Trigonal Nb3Ge2Sn from first principles

This crystal was built from Si3Ge2Sn (P3m1; itself made from Ge by substitution) by replacing Si by Nb.

Method
Structure relaxed by r2SCAN in our DFT code. Relaxed separately: PBEsol (our DFT code) and the machine-learned potential PET-OMat-S.

Computing times, on virtual CPUs of a shared AMD EPYC server
Method | k-points | One run
r2SCAN (our DFT code) | 8×8×2 | 72 s on 1 CPU
PBEsol (our DFT code) | 8×8×2 | 39 s on 1 CPU
HLE17 (VASP) | 8×8×2 | not given
r2SCAN+SOC (our DFT code) | 8×8×2 | 1.8 min on 2 CPUs
HSE06 (VASP) | 4×4×1 | not given
HSE12 (VASP) | 4×4×1 | not given
PET-OMat-S | n/a | under 1 s on 1 CPU
One run is the wall time to compute the 12-atom cell from scratch, at fixed geometry with those k-points, plus any analysis of its bands, orbitals and charges, which differs between methods.

An atom moved by 1.4 Å as the cell relaxed, so its bonds may not be those that it was built with. The cell's proportions changed by 22% as it relaxed. A machine-learned potential finds that this structure, once disturbed, distorts and gains at least 307 meV per atom. The density of states is a broadened average over interpolated bands, and can be 20% or more from the value at the Fermi level itself.

Structure
The crystal is trigonal (P3m1). Its primitive cell in extended XYZ format, in Å:
12
Lattice="4.1927 0 0 -2.0964 3.631 0 0 0 17.1339" pbc="T T T"
Nb 0 2.421 3.977
Nb 2.096 1.21 2.622
Nb 2.096 1.21 6.153
Nb 0 0 4.766
Nb 0 2.421 11.622
Nb 0 0 14.559
Ge 0 0 0.184
Ge 0 2.421 1.281
Ge 0 0 7.472
Ge 2.096 1.21 15.613
Sn 0 2.421 8.83
Sn 2.096 1.21 12.873

Properties
Property | r2SCAN | PBEsol | PET-OMat-S
Formation energy (eV/atom) | 0.436 | 0.410 | 0.410
Volume per atom (Å³) | 21.74 | 21.09 | 22.02
Density of states within 0.4 eV of E_F (states/eV per atom) | 0.81 | 0.86 | n/a
Highest phonon at Γ (cm⁻¹) | 256 | 254 | 254

It has no band gap in r2SCAN, and the states at the Fermi level are mainly Nb d.

Stability
At 0 K, r2SCAN finds no imaginary vibration at the zone centre, though PBEsol finds almost no stiffness against one strain. In r2SCAN it is unstable against its elements.